AgAuNiIn (P3m1)

This crystal was modelled from AgAuNiSn (P3m1; itself made from Ag3Sn by substitution) by replacing Sn by In.

How was it computed?
We optimised the atoms and lattice with plane-wave PBEsol in our DFT code, keeping the symmetry. For comparison we relaxed it with the hybrid HSE06 (our DFT code), the hybrid HISS+SOC (our DFT code) and the machine-learned potential PET-OMat-S.

Computing times, on virtual CPUs of a shared AMD EPYC server
Method | k-points | One run
PBEsol (our DFT code) | 13×13×4 | 26 s on 1 CPU
r2SCAN (GPAW) | 13×13×4 | not given
r2SCAN-L (VASP) | 13×13×4 | not given
HSE06 (our DFT code) | 11×11×3 | 69 s on 2 CPUs
HISS+SOC (our DFT code) | 11×11×3 | 2.1 min on 8 CPUs
RPA@r2SCAN (VASP) | n/a | not given
PET-OMat-S | n/a | under 1 s on 1 CPU
One run is the wall time to compute the 4-atom cell from scratch, at fixed geometry with those k-points, plus any analysis of its bands, orbitals and charges, which differs between methods. The RPA's time for a cell covers about twenty starts of its program, on the primitive cell and several k-meshes, which count as one run.

A machine-learned potential finds that this structure, once disturbed, distorts and gains at least 92 meV per atom. The properties listed below are for a state with no moment on Ni. HSE06 tends to make a metal's bands too wide and its moments too large, so a GGA is often nearer to measurement. HISS+SOC tends to make a metal's bands too wide and its moments too large, so a GGA is often nearer to measurement. HISS is a doubly range-separated hybrid on PBE, with exact exchange only at middle range. The density of states is a broadened average over interpolated bands, and can be 20% or more from the value at the Fermi level itself.

Where are the atoms?
The crystal is trigonal, P3m1 (No. 156), with a = 2.973 Å, c = 8.604 Å. Its sites are Ni 1a (0, 0, 0.752); Ag 1b (1/3, 2/3, 0.519); In 1b (1/3, 2/3, 0.978); Au 1a (0, 0, 0.251).

What is known of its stability?
At 0 K, PBEsol finds no imaginary vibration at the zone centre, though PET-OMat-S finds it unstable, with imaginary vibration in a supercell of 64 atoms (down to 67i cm⁻¹). In PBEsol it is unstable against its elements. The RPA's numerical error is about 5 meV per atom in a crystal with a clear gap and 15 in one without, or at times three times that, so it doesn't resolve smaller differences. Its formation energies count from magnetic elements whose own energies can be 0.1 to 0.2 eV per atom off. In RPA@r2SCAN (VASP), at the PBEsol geometry and so with some strain energy, this crystal's formation energy from the elements is 0.106 eV/atom.

What does the calculation predict?
Property | PBEsol | HSE06 | HISS+SOC | PET-OMat-S
Formation energy (eV/atom) | 0.110 | 0.116 | n/a | 0.109
Volume per atom (Å³) | 16.47 | 17.10 | 16.88 | 17.51
Bulk modulus (GPa) | 125 | 102 | n/a | 92
Density of states at E_F (states/eV per atom) | 0.55 | 0.36 | 0.32 | n/a
Shear modulus (GPa) | 29 | 26 | n/a | 21
Debye temperature from elasticity (K) | 205 | 194 | n/a | 175

It has no band gap in PBEsol. It has none in HSE06 or HISS+SOC either.